Computed properties of Au4GeO4 (P42/n)

Au4GeO4 was modelled from Ag4SiO4 (P42/n) by replacing Ag by Au, then replacing Si by Ge.

Structure relaxed by r2SCAN in the program VASP. Also run on that structure: the hybrid HSE06 (VASP). Relaxed separately: PBEsol (GPAW).

Computing times, on virtual CPUs of a shared Intel Xeon server
Method | k-points | One run
r2SCAN (VASP) | 3×3×4 | not given
PBEsol (GPAW) | 3×3×4 | 5.5 min on 2 CPUs
TASK (GPAW) | 3×3×4 | 9.1 min on 6 CPUs
r2SCAN0 (VASP) | 2×2×2 | not given
HSE06 (VASP) | 2×2×2 | not given
One run is the wall time to compute the 18-atom cell from scratch, at fixed geometry with those k-points, plus any analysis of its bands, orbitals and charges, which differs between methods.

Method | Band gap (eV) | Formation energy (eV/atom) | Volume per atom (Å³) | Bulk modulus (GPa)
r2SCAN | 0.48 | −0.496 | 15.76 | 84
HSE06 | 1.31 | n/a | n/a | n/a
PBEsol | 0.16 | −0.346 | 15.67 | 83

In r2SCAN the gap is indirect; the valence edge is mainly Au d and O p. In VASP, PBEsol gives a formation energy of −0.410 eV/atom (while in GPAW it gives −0.346 eV/atom). r2SCAN0 typically makes a semiconductor's gap 0.7 eV too wide. The hybrid r2SCAN0 in the program VASP disagrees on the band gap, giving 2.20 eV. The machine-learned potential SevenNet-l3i5+D3(BJ) has no result, as it relaxes the crystal to another structure.

At 0 K, PBEsol finds no imaginary vibration at the zone centre.

The crystal is tetragonal (P42/n). Its primitive cell in POSCAR format:
Au4GeO4
1.0
7.2921 0 0
0 7.2921 0
0 0 5.3333
O Ge Au
8 2 8
Direct
0.8019 0.9367 0.8259
0.6981 0.5633 0.6741
0.5633 0.3019 0.3259
0.9367 0.1981 0.1741
0.1981 0.0633 0.8259
0.3019 0.4367 0.6741
0.4367 0.6981 0.3259
0.0633 0.8019 0.1741
0 0 0
0.5 0.5 0.5
0.825 0.3871 0.923
0.675 0.1129 0.577
0.1129 0.325 0.423
0.3871 0.175 0.077
0.175 0.6129 0.923
0.325 0.8871 0.577
0.8871 0.675 0.423
0.6129 0.825 0.077